Relaxed structures: LaPd2Al3

In LaPd2Al3, every Pd atom was replaced by Ni, Cu or Ag. Each began in the structure of LaPd2Al3, and the atoms and the lattice relaxed within its symmetry.

LaPd2Al3 (P6/mmm), relaxed in LDA (Quantum ESPRESSO):
{"group": "P6/mmm", "cell": {"a": 5.419, "c": 4.187}, "sites": [["Al", "3g", 0, 0.5, 0.5], ["La", "1a", 0, 0, 0], ["Pd", "2c", "1/3", "2/3", 0]]}

LaNi2Al3 (P6/mmm), relaxed in LDA (Quantum ESPRESSO):
{"group": "P6/mmm", "cell": {"a": 5.302, "c": 3.957}, "sites": [["Al", "3g", 0, 0.5, 0.5], ["La", "1a", 0, 0, 0], ["Ni", "2c", "1/3", "2/3", 0]]}

LaCu2Al3 (P6/mmm), relaxed in LDA (Quantum ESPRESSO):
{"group": "P6/mmm", "cell": {"a": 5.371, "c": 4.021}, "sites": [["Al", "3g", 0, 0.5, 0.5], ["Cu", "2c", "1/3", "2/3", 0], ["La", "1a", 0, 0, 0]]}

LaAg2Al3 (P6/mmm), relaxed in LDA (Quantum ESPRESSO):
{"group": "P6/mmm", "cell": {"a": 5.514, "c": 4.292}, "sites": [["Ag", "2c", "1/3", "2/3", 0], ["Al", "3g", 0, 0.5, 0.5], ["La", "1a", 0, 0, 0]]}

LaAg2Al3 (P6/mmm), held on the lattice of LaPd2Al3, relaxed in r2SCAN (VASP):
{"group": "P6/mmm", "cell": {"a": 5.496, "c": 4.257}, "sites": [["Ag", "2c", "1/3", "2/3", 0], ["Al", "3g", 0, 0.5, 0.5], ["La", "1a", 0, 0, 0]]}

LaAg2Al3 (P6/mmm), held on the lattice of LaPd2Al3, relaxed in PBEsol (VASP):
{"group": "P6/mmm", "cell": {"a": 5.464, "c": 4.226}, "sites": [["Ag", "2c", "1/3", "2/3", 0], ["Al", "3g", 0, 0.5, 0.5], ["La", "1a", 0, 0, 0]]}

LaAg2Al3 (P6/mmm), held on the lattice of LaPd2Al3, relaxed in LDA (Quantum ESPRESSO):
{"group": "P6/mmm", "cell": {"a": 5.419, "c": 4.187}, "sites": [["Ag", "2c", "1/3", "2/3", 0], ["Al", "3g", 0, 0.5, 0.5], ["La", "1a", 0, 0, 0]]}
